Crystal record: V2CrMnO6 (P21/m)

The starting structure is that of MnVO3 (P21/m), with the Mn on one of its sites replaced by Cr.

VASP relaxed the atoms and the lattice in PBE+U, with PBE PAW potentials (O, V_pv, Cr_pv, Mn_pv), a 520 eV cutoff, Gaussian smearing of 0.05 eV, U = 3.25 eV on V d, U = 3.7 eV on Cr d, U = 3.9 eV on Mn d and 5×3×4 k-points along the computed cell's own vectors. r2SCAN was run once at that geometry, with no U, from the same starting spins. Its potential for Cr has the 3p shell in the core. The spins are collinear and spin–orbit coupling is left out, so no moment has an orbital part. An atom's moment is the part within a sphere round it, so the atoms' moments needn't add up to the cell's. In a test, such moments on V to Ni lay typically 0.2 to 0.4 μB from measured ordered moments. In a test, a search of spin orders like the one below ended with antiparallel spins for three in four known antiferromagnets, and with parallel ones for seven in eight ferromagnets.

Computing times, on virtual CPUs of a shared server
Method | k-points | Work | Runs | Total CPU time
PBE+U (VASP) | 5×3×4 | 1 cell of 20 atoms, relaxed | 5 | 3.5 h
r2SCAN (VASP) | 5×3×4 | 1 cell of 20 atoms, fixed geometry | 1 | 71 min
A total includes any relaxation, mostly from another method's geometry, and further runs for band edges, spin states, other properties or references, whose cells and meshes can differ.

A machine-learned potential finds that the relaxed structure, once disturbed, distorts and gains about 34 meV per atom or more. The PBE+U formation energy is against the pure elements, each relaxed by the same method but with no U on V, Cr or Mn. It includes the fitted corrections of Wang et al. (2021) that the Materials Project uses: −0.687 eV for each O, −1.700 eV for each V, −1.999 eV for each Cr and −1.668 eV for each Mn. In a test on known compounds, such values lay typically 0.05 eV per atom from measured enthalpies, and over 0.18 in one case of ten. It doesn't show whether the crystal is stable against other compounds.

Property | Method and value
Net spin moment of the 20-atom cell | PBE+U gives 22.00 μB, r2SCAN gives 22.00 μB
Formation energy | PBE+U gives −2.275 eV/atom
Volume | PBE+U gives 10.38 Å³ per atom

In PBE+U the state given has parallel spins, and a gap at the computed k-points. Its spins started with sizes of 3 μB on V, 4 μB on Cr and 5 μB on Mn. The crystal was first relaxed from a start with parallel spins, and two other patterns of signs were then tried at that geometry. The first state is the one given. The nearest other had antiparallel spins that don't cancel, with a net moment of 4.00 μB for this cell, and lay 20 meV per atom of Cr, Mn or V above it. An order that wasn't tried may lie lower. The relaxation kept the symmetry of the atoms and their starting spins. Any distortions of under 0.02 Å were then averaged out.

The crystal is monoclinic, P21/m (No. 11), with a = 5.125 Å, b = 7.603 Å, c = 5.331 Å, β = 91.2°. These and the sites are of the conventional cell, and the computed one has 20 atoms.

Element | Site | Position | Spin moment in PBE+U (μB) | Spin moment in r2SCAN (μB)
O | 2e | 0.8779, 1/4, 0.0854 | −0.01 | 0.00
O | 2e | 0.6479, 1/4, 0.5560 | −0.04 | −0.02
O | 4f | 0.3271, 0.0649, 0.2035 | −0.04 | −0.03
O | 4f | 0.1780, 0.0775, 0.6862 | −0.04 | −0.04
V | 2d | 1/2, 0, 1/2 | 1.22 | 1.36
V | 2a | 0, 0, 0 | 1.85 | 1.73
Cr | 2e | 0.0177, 1/4, 0.4478 | 3.10 | 3.09
Mn | 2e | 0.5118, 3/4, 0.0551 | 4.59 | 4.47